Relaxed structures: ZrGe3Si2N8

Biaxial strain was applied to ZrGe3Si2N8 in the (001) plane. Positive strain is tensile. Indices refer to the conventional cell of the ordered crystal (C2). The atoms and the rest of the lattice relaxed, so that the only stress is the imposed one.

ZrGe3Si2N8 (C2), -3% biaxial strain in the (001) plane, relaxed in PBEsol (Quantum ESPRESSO):
{"group": "C2", "cell": {"a": 9.375, "b": 6.486, "c": 6.581, "beta": 131.32}, "sites": [["Ge", "2b", 0, 0.3775, 0.5], ["Ge", "4c", 0.1013, 0.0021, 0.8679], ["N", "4c", 0.0383, 0.2521, 0.2803], ["N", "4c", 0.0488, 0.7718, 0.267], ["N", "4c", 0.2211, 0.5312, 0.7502], ["N", "4c", 0.2232, 0.9704, 0.7461], ["Si", "4c", 0.229, 0.7516, 0.6086], ["Zr", "2a", 0, 0.564, 0]]}

ZrGe3Si2N8 (C2), -1.5% biaxial strain in the (001) plane, relaxed in PBEsol (Quantum ESPRESSO):
{"group": "C2", "cell": {"a": 9.52, "b": 6.587, "c": 6.589, "beta": 131.96}, "sites": [["Ge", "2b", 0, 0.3811, 0.5], ["Ge", "4c", 0.101, 0.0021, 0.8646], ["N", "4c", 0.0394, 0.2498, 0.2847], ["N", "4c", 0.0474, 0.7737, 0.2661], ["N", "4c", 0.2216, 0.5328, 0.75], ["N", "4c", 0.2273, 0.9664, 0.752], ["Si", "4c", 0.2312, 0.7511, 0.6107], ["Zr", "2a", 0, 0.5672, 0]]}

ZrGe3Si2N8 (C2), +1.5% biaxial strain in the (001) plane, relaxed in PBEsol (Quantum ESPRESSO):
{"group": "C2", "cell": {"a": 9.655, "b": 6.787, "c": 6.628, "beta": 132.43}, "sites": [["Ge", "2b", 0, 0.6149, 0.5], ["Ge", "4c", 0.1011, 0.9981, 0.3437], ["N", "4c", 0.0423, 0.7561, 0.7897], ["N", "4c", 0.0448, 0.2225, 0.824], ["N", "4c", 0.2219, 0.4642, 0.6942], ["N", "4c", 0.236, 0.0402, 0.7069], ["Si", "4c", 0.2356, 0.2495, 0.8549], ["Zr", "2a", 0, 0.4239, 0]]}

ZrGe3Si2N8 (C2), +3% biaxial strain in the (001) plane, relaxed in PBEsol (Quantum ESPRESSO):
{"group": "C2", "cell": {"a": 9.567, "b": 6.887, "c": 6.657, "beta": 131.77}, "sites": [["Ge", "2b", 0, 0.6139, 0.5], ["Ge", "4c", 0.1015, 0.9983, 0.3472], ["N", "4c", 0.0435, 0.2205, 0.8211], ["N", "4c", 0.0443, 0.7597, 0.7874], ["N", "4c", 0.2219, 0.4627, 0.6944], ["N", "4c", 0.2408, 0.043, 0.7093], ["Si", "4c", 0.2378, 0.2497, 0.856], ["Zr", "2a", 0, 0.4183, 0]]}

ZrGe3Si2N8 (C2), +3% biaxial strain in the (001) plane, other dimensions held, relaxed in PBEsol (Quantum ESPRESSO):
{"group": "C2", "cell": {"a": 9.742, "b": 6.887, "c": 6.697, "beta": 132.18}, "sites": [["Ge", "2b", 0, 0.6138, 0.5], ["Ge", "4c", 0.1026, 0.9985, 0.3474], ["N", "4c", 0.0449, 0.7606, 0.7871], ["N", "4c", 0.0458, 0.22, 0.8226], ["N", "4c", 0.2212, 0.4625, 0.6925], ["N", "4c", 0.2433, 0.0435, 0.7109], ["Si", "4c", 0.2376, 0.2495, 0.8563], ["Zr", "2a", 0, 0.4169, 0]]}
